Relaxed structures: Ca2PtPd

In Ca2PtPd, one Pd atom in 8 was replaced by Zn or Ag. All runs used one cell of 32 atoms, in which the atoms and the lattice relaxed.

Ca2PtPd (P4/mmm), relaxed in r2SCAN (VASP):
{"group": "P4/mmm", "cell": {"a": 4.921, "c": 3.498}, "sites": [["Ca", "2e", 0, 0.5, 0.5], ["Pd", "1a", 0, 0, 0], ["Pt", "1c", 0.5, 0.5, 0]]}

Ca2PtPd (P4/mmm), relaxed in PBEsol (VASP):
{"group": "P4/mmm", "cell": {"a": 4.867, "c": 3.458}, "sites": [["Ca", "2e", 0, 0.5, 0.5], ["Pd", "1a", 0, 0, 0], ["Pt", "1c", 0.5, 0.5, 0]]}

Zn substituting for Pd in Ca2PtPd (P4/mmm), 1 in 8, relaxed in r2SCAN (VASP):
{"group": "I4/mmm", "cell": {"a": 9.841, "c": 14.098}, "sites": [["Ca", "16n", 0, 0.2497, 0.3752], ["Ca", "16n", 0, 0.2543, 0.1276], ["Pd", "2b", 0, 0, 0.5], ["Pd", "4c", 0, 0.5, 0], ["Pd", "4d", 0, 0.5, 0.25], ["Pd", "4e", 0, 0, 0.2474], ["Pt", "8f", 0.25, 0.25, 0.25], ["Pt", "8h", 0.2465, 0.2465, 0], ["Zn", "2a", 0, 0, 0]]}

Zn substituting for Pd in Ca2PtPd (P4/mmm), 1 in 8, relaxed in PBEsol (VASP):
{"group": "I4/mmm", "cell": {"a": 9.737, "c": 13.943}, "sites": [["Ca", "16n", 0, 0.2496, 0.3751], ["Ca", "16n", 0, 0.2544, 0.1275], ["Pd", "2b", 0, 0, 0.5], ["Pd", "4c", 0, 0.5, 0], ["Pd", "4d", 0, 0.5, 0.25], ["Pd", "4e", 0, 0, 0.2475], ["Pt", "8f", 0.25, 0.25, 0.25], ["Pt", "8h", 0.2468, 0.2468, 0], ["Zn", "2a", 0, 0, 0]]}

Ag substituting for Pd in Ca2PtPd (P4/mmm), 1 in 8, relaxed in r2SCAN (VASP):
{"group": "I4/mmm", "cell": {"a": 9.86, "c": 14.057}, "sites": [["Ag", "2a", 0, 0, 0], ["Ca", "16n", 0, 0.2493, 0.3754], ["Ca", "16n", 0, 0.2542, 0.1273], ["Pd", "2b", 0, 0, 0.5], ["Pd", "4c", 0, 0.5, 0], ["Pd", "4d", 0, 0.5, 0.25], ["Pd", "4e", 0, 0, 0.2488], ["Pt", "8f", 0.25, 0.25, 0.25], ["Pt", "8h", 0.2482, 0.2482, 0]]}

Ag substituting for Pd in Ca2PtPd (P4/mmm), 1 in 8, relaxed in PBEsol (VASP):
{"group": "I4/mmm", "cell": {"a": 9.755, "c": 13.895}, "sites": [["Ag", "2a", 0, 0, 0], ["Ca", "16n", 0, 0.2492, 0.3753], ["Ca", "16n", 0, 0.254, 0.1272], ["Pd", "2b", 0, 0, 0.5], ["Pd", "4c", 0, 0.5, 0], ["Pd", "4d", 0, 0.5, 0.25], ["Pd", "4e", 0, 0, 0.2488], ["Pt", "8f", 0.25, 0.25, 0.25], ["Pt", "8h", 0.2485, 0.2485, 0]]}
